MnIrCoAl (P4/nmm)

This crystal was modelled from MnIrCoAl (F-43m) by rearranging the Al and Mn atoms into a pattern of space group P4/nmm.

How was it computed?
Structure relaxed by PBEsol in the program VASP. Also run on that structure: the hybrid HSE06 (our DFT code).

Computing times, on virtual CPUs of a shared AMD EPYC server
Method | k-points | One run
PBEsol (VASP) | 9×9×7 | not given
r2SCAN+SOC (VASP) | 9×9×7 | not given
MS-B86bl (VASP) | 9×9×7 | not given
r2SCAN (our DFT code) | 9×9×7 | 57 s on 1 CPU
HSE06 (our DFT code) | 7×7×6 | 69 s on 8 CPUs
PBEsol+DMFT (w2dynamics) | 10×10×8 | not given
One run is the wall time to compute the 8-atom cell from scratch, at fixed geometry with those k-points, plus any analysis of its bands, orbitals and charges, which differs between methods. DMFT's k-points and times are for primitive cells, which can have fewer atoms, and one run covers its bands and all the iterations of its loop.

The formation energy's elemental references include antiferromagnetic fcc Mn. The anisotropy is the energy with the spins across an axis, as a mean over such directions, less that with them along it. Here that axis is the crystal's main axis of symmetry. It is the spin-orbit part alone, with no dipolar or shape energy, for a perfectly ordered crystal at 0 K, from the magnetic force theorem on a finer k-mesh than the one listed (in the first method, 16×16×11). In tests on 17 metals, PBEsol gave the measured sign for 16, but came within a factor of two for only 10. HSE06 tends to make a metal's bands too wide and its moments too large, so a GGA is often nearer to measurement. The spins were started parallel, and another order may lie lower.

What does the calculation predict?
Property | PBEsol | HSE06
Formation energy (eV/atom) | −0.401 | n/a
Spin moment per atom (μB) | 1.04 | 1.30
Volume per atom (Å³) | 12.49 | n/a
Magnetocrystalline anisotropy (positive for an easy axis), in meV/atom | 0.276 | n/a

It has no band gap in PBEsol, and the states at the Fermi level are mainly Mn d, Co d and Ir d. It has none in HSE06 either. In our DFT code, PBEsol gives a magnetocrystalline anisotropy (positive for an easy axis) of 0.313 meV/atom. r2SCAN in our DFT code disagrees on the magnetocrystalline anisotropy (positive for an easy axis), giving −0.341 meV/atom. rVV10 in our DFT code disagrees on the magnetocrystalline anisotropy (positive for an easy axis), giving 0.187 meV/atom. Dynamical mean-field theory (PBEsol+DMFT in w2dynamics; U = 7.3 eV and J = 0.88 eV on Co d; U = 6 eV and J = 0.76 eV on Mn d) describes the paramagnet at 600 K. Such results depend on U and J. The paramagnet is a bad metal, in which d electrons of Mn scatter too strongly to form quasiparticles, so it has no mass enhancement. It has unscreened d moments of up to 3.5 μB.

What is known of its stability?
At 0 K, PBEsol finds no imaginary vibration at the zone centre.

Where are the atoms?
{"space_group": "P4/nmm (No. 129, origin choice 1)", "abc_angstrom": [4.144, 4.144, 5.818], "angles": [90, 90, 90], "sites": [["Al", "2b", 0, 0, 0.5], ["Mn", "2a", 0, 0, 0], ["Co", "2c", 0, 0.5, 0.2436], ["Ir", "2c", 0.5, 0, 0.2484]]}